Computed properties of Rb4CdAs2 (R-3m)

Rb4CdAs2 was built from K4CdAs2 (R-3m) by replacing K by Rb.

How was it computed?
Our DFT code relaxed the cell in HSE06, with our DFT code's soft PAW datasets, plane waves to 420 eV, Gaussian smearing of 0.02 eV, and energies, forces and stresses corrected to twice the k-points along each axis by r2SCAN's change. That geometry also served for G0W0@HSE06 (VASP). A copy was also relaxed with r2SCAN (our DFT code).

Computing times, on virtual CPUs of a shared Intel Xeon server
Method | k-points | One run
HSE06 (our DFT code) | 3×3×3 | 8.3 min on 2 CPUs
r2SCAN (our DFT code) | 5×5×5 | 2.7 min on 2 CPUs
LAK (VASP) | 5×5×5 | not given
G0W0@HSE06 (VASP) | 2×2×2 | not given
evGW@r2SCAN (VASP) | 2×2×2 | not given
One run is the wall time to compute the 7-atom cell from scratch, at fixed geometry with those k-points, plus any analysis of its bands, orbitals and charges, which differs between methods. Semilocal runs correct the energies, forces and stresses of HSE06 (our DFT code) for a coarse k-mesh, and a single run's time leaves them out.

The G0W0@HSE06 gap is rough, as its basis and k-mesh aren't fully converged. The HSE06 k-mesh is coarse, which can put its gap about 0.05 eV off.

What does the calculation predict?
Property | HSE06 | G0W0@HSE06 | r2SCAN
Band gap (eV) | 1.06 | 1.61 | 0.83
Formation energy (eV/atom) | −0.452 | n/a | −0.537
Volume per atom (Å³) | 43.75 | n/a | 43.17
Bulk modulus (GPa) | 14 | n/a | 14

In HSE06 the gap is indirect. evGW@r2SCAN tends to overestimate gaps. The self-consistent evGW@r2SCAN in the program VASP gives a band gap of 1.72 eV. The machine-learned potential PET-OMAD-S+D3(BJ) disagrees on the volume per atom, giving 38.94 Å³.

What is known of its stability?
At 0 K, PBEsol in our DFT code finds no imaginary vibration at the zone centre.

Where are the atoms?
The crystal is trigonal (R-3m). Its primitive cell in extended XYZ format, in Å:
7
Lattice="-3.0448 5.2738 0 3.0448 5.2738 0 -3.0448 -1.7579 -9.5367" pbc="T T T"
Rb 0 3.516 -3.582
Rb -3.045 5.274 -5.955
Rb -3.045 1.758 -7.921
Rb 0 7.032 -1.616
As -3.045 5.274 -2.494
As 0 3.516 -7.043
Cd 0 0 0